Relaxed structures: GeSiO4

In GeSiO4, every Ge atom was replaced by C, Ti or Sn. Each began in the structure of GeSiO4, and the atoms and the lattice relaxed within its symmetry.

GeSiO4 (P-6m2), unstable to distortion according to a learned potential, relaxed in PBE (VASP):
{"group": "P-6m2", "cell": {"a": 5.463, "c": 8.919}, "sites": [["Ge", "2h", "1/3", "2/3", 0.306], ["O", "1a", 0, 0, 0], ["O", "1d", "1/3", "2/3", 0.5], ["O", "6n", 0.1612, 0.3224, 0.2412], ["Si", "2g", 0, 0, 0.1812]]}

CSiO4 (P-6m2), unstable to distortion according to a learned potential, relaxed in PBE (VASP):
{"group": "P-6m2", "cell": {"a": 4.864, "c": 7.954}, "sites": [["C", "2h", "1/3", "2/3", 0.3269], ["O", "1a", 0, 0, 0], ["O", "1d", "1/3", "2/3", 0.5], ["O", "6n", 0.1799, 0.3597, 0.269], ["Si", "2g", 0, 0, 0.2027]]}

TiSiO4 (P-6m2), relaxed in PBE (VASP):
{"group": "P-6m2", "cell": {"a": 5.629, "c": 9.142}, "sites": [["O", "1a", 0, 0, 0], ["O", "1d", "1/3", "2/3", 0.5], ["O", "6n", 0.1578, 0.3156, 0.2366], ["Si", "2g", 0, 0, 0.177], ["Ti", "2h", "1/3", "2/3", 0.3014]]}

SnSiO4 (P-6m2), unstable to distortion according to a learned potential, relaxed in PBE (VASP):
{"group": "P-6m2", "cell": {"a": 5.784, "c": 9.447}, "sites": [["O", "1a", 0, 0, 0], ["O", "1d", "1/3", "2/3", 0.5], ["O", "6n", 0.1527, 0.3054, 0.228], ["Si", "2g", 0, 0, 0.1714], ["Sn", "2h", "1/3", "2/3", 0.2962]]}

SnSiO4 (P-6m2), held on the lattice of GeSiO4, relaxed in PBE (VASP):
{"group": "P-6m2", "cell": {"a": 5.463, "c": 8.919}, "sites": [["O", "1a", 0, 0, 0], ["O", "1d", "1/3", "2/3", 0.5], ["O", "6n", 0.1534, 0.3068, 0.229], ["Si", "2g", 0, 0, 0.1723], ["Sn", "2h", "1/3", "2/3", 0.2971]]}
